Relaxed structures: Ba3MnSb2O9

In Ba3MnSb2O9, one Sb atom in 4 was replaced by Mo, Sn or Bi. All runs used one cell of 30 atoms, in which the atoms and the lattice relaxed.

Ba3MnSb2O9 (P-3m1), spin-polarized, relaxed in r2SCAN (VASP):
{"group": "P-3m1", "cell": {"a": 5.811, "c": 7.145}, "sites": [["Ba", "1a", 0, 0, 0], ["Ba", "2d", "1/3", "2/3", 0.6573], ["Mn", "1b", 0, 0, 0.5], ["O", "3e", 0, 0.5, 0], ["O", "6i", 0.1709, 0.3417, 0.3229], ["Sb", "2d", "1/3", "2/3", 0.171]]}

Ba3MnSb2O9 (P-3m1), spin-polarized, relaxed in PBEsol (VASP):
{"group": "P-3m1", "cell": {"a": 5.783, "c": 7.097}, "sites": [["Ba", "1a", 0, 0, 0], ["Ba", "2d", "1/3", "2/3", 0.6597], ["Mn", "1b", 0, 0, 0.5], ["O", "3e", 0, 0.5, 0], ["O", "6i", 0.1671, 0.3343, 0.3308], ["Sb", "2d", "1/3", "2/3", 0.1745]]}

Mo substituting for Sb in Ba3MnSb2O9 (P-3m1), 1 in 4, spin-polarized, relaxed in PBEsol (VASP):
30
Lattice="5.7797 0 0 -2.8898 5.0053 0 0 0 14.1871" pbc="T T T"
O -1.438 2.507 0.012
O 1.438 2.507 0.012
O 0 4.997 0.012
Sb 2.89 1.668 1.243
O 1.463 0.845 2.384
O 4.317 0.845 2.384
Ba 0 3.337 2.36
O 2.89 3.316 2.384
Mn 0 0 3.559
Ba 2.89 1.668 4.678
O 0 1.739 4.84
O -1.384 4.136 4.84
O 1.384 4.136 4.84
Mo 0 3.337 5.826
O -1.434 2.509 7.073
O 1.434 2.509 7.073
O 0 4.993 7.073
Ba 0 0 7.153
Sb 2.89 1.668 8.277
O 1.46 0.843 9.38
O 4.32 0.843 9.38
O 2.89 3.319 9.38
Ba 0 3.337 9.489
Mn 0 0 10.628
Ba 2.89 1.668 11.748
O 0 1.675 11.829
O -1.439 4.168 11.829
O 1.439 4.168 11.829
Sb 0 3.337 12.936
Ba 0 0 14.168

Sn substituting for Sb in Ba3MnSb2O9 (P-3m1), 1 in 4, spin-polarized, relaxed in r2SCAN (VASP):
30
Lattice="5.7886 0 0 -2.8943 5.0131 0 0 0 14.2247" pbc="T T T"
Ba 0 0 0.006
O 2.894 0.003 0.019
O 1.449 2.505 0.019
O 4.339 2.505 0.019
Sb 2.894 1.671 1.238
O 1.465 0.846 2.324
O 4.324 0.846 2.324
O 2.894 3.322 2.324
Ba 0 3.342 2.461
Mn 0 0 3.603
O 0 1.653 4.714
Ba 2.894 1.671 4.7
O -1.462 4.186 4.714
O 1.462 4.186 4.714
Sn 0 3.342 5.886
Ba 0 0 7.1
O 2.894 0.033 7.121
O 1.476 2.49 7.121
O 4.313 2.49 7.121
Sb 2.894 1.671 8.314
O 1.485 0.857 9.431
O 4.304 0.857 9.431
O 2.894 3.299 9.431
Ba 0 3.342 9.524
Mn 0 0 10.654
Ba 2.894 1.671 11.778
O 0 1.705 11.937
O -1.417 4.16 11.937
O 1.417 4.16 11.937
Sb 0 3.342 13.016

Sn substituting for Sb in Ba3MnSb2O9 (P-3m1), 1 in 4, spin-polarized, relaxed in PBEsol (VASP):
30
Lattice="5.761 0 0 -2.8805 4.9892 0 0 0 14.1434" pbc="T T T"
Ba 0 0 0.01
O 2.881 0.001 0.01
O 1.441 2.494 0.01
O 4.32 2.494 0.01
Sb 2.881 1.663 1.249
O 1.427 0.824 2.36
O 4.334 0.824 2.36
Ba 0 3.326 2.433
O 2.881 3.341 2.36
Mn 0 0 3.575
O 0 1.624 4.679
Ba 2.881 1.663 4.677
O -1.474 4.177 4.679
O 1.474 4.177 4.679
Sn 0 3.326 5.839
Ba 0 0 7.05
O 2.881 0.027 7.086
O 1.463 2.481 7.086
O 4.298 2.481 7.086
Sb 2.881 1.663 8.285
O 1.452 0.839 9.411
O 4.309 0.839 9.411
O 2.881 3.312 9.411
Ba 0 3.326 9.464
Mn 0 0 10.596
Ba 2.881 1.663 11.729
O 0 1.663 11.802
O -1.44 4.157 11.802
O 1.44 4.157 11.802
Sb 0 3.326 12.913

Bi substituting for Sb in Ba3MnSb2O9 (P-3m1), 1 in 4, spin-polarized, relaxed in r2SCAN (VASP):
30
Lattice="5.8372 0 0 -2.9186 5.0551 0 0 0 14.439" pbc="T T T"
O 2.919 0.008 0.024
O 1.466 2.524 0.024
O 4.371 2.524 0.024
Sb 2.919 1.685 1.229
O 1.481 0.855 2.306
O 4.356 0.855 2.306
O 2.919 3.345 2.306
Ba 0 3.37 2.422
Mn 0 0 3.587
O 0 1.531 4.574
O -1.592 4.289 4.574
O 1.592 4.289 4.574
Ba 2.919 1.685 4.715
Bi 0 3.37 5.991
O 2.919 0.089 7.318
O 1.537 2.483 7.318
O 4.301 2.483 7.318
Ba 0 0 7.358
Sb 2.919 1.685 8.532
O 1.494 0.863 9.637
O 4.343 0.863 9.637
O 2.919 3.33 9.637
Ba 0 3.37 9.73
Mn 0 0 10.881
Ba 2.919 1.685 11.987
O 0 1.728 12.16
O -1.422 4.191 12.16
O 1.422 4.191 12.16
Sb 0 3.37 13.226
Ba 0 0 14.43

Bi substituting for Sb in Ba3MnSb2O9 (P-3m1), 1 in 4, spin-polarized, relaxed in PBEsol (VASP):
30
Lattice="5.8032 0 0 -2.9016 5.0257 0 0 0 14.3464" pbc="T T T"
O 2.902 0.007 -0.001
O 1.457 2.509 -0.001
O 4.346 2.509 -0.001
Sb 2.902 1.675 1.226
O 1.448 0.836 2.316
O 4.355 0.836 2.316
O 2.902 3.353 2.316
Ba 0 3.35 2.393
Mn 0 0 3.56
O 0 1.528 4.56
O -1.578 4.262 4.56
O 1.578 4.262 4.56
Ba 2.902 1.675 4.675
Bi 0 3.35 5.93
Ba 0 0 7.295
O 2.902 0.075 7.304
O 1.516 2.475 7.304
O 4.287 2.475 7.304
Sb 2.902 1.675 8.502
O 1.455 0.84 9.628
O 4.348 0.84 9.628
O 2.902 3.346 9.628
Ba 0 3.35 9.65
Mn 0 0 10.809
Ba 2.902 1.675 11.93
O 0 1.678 12.002
O -1.449 4.187 12.002
O 1.449 4.187 12.002
Sb 0 3.35 13.103
Ba 0 0 14.345
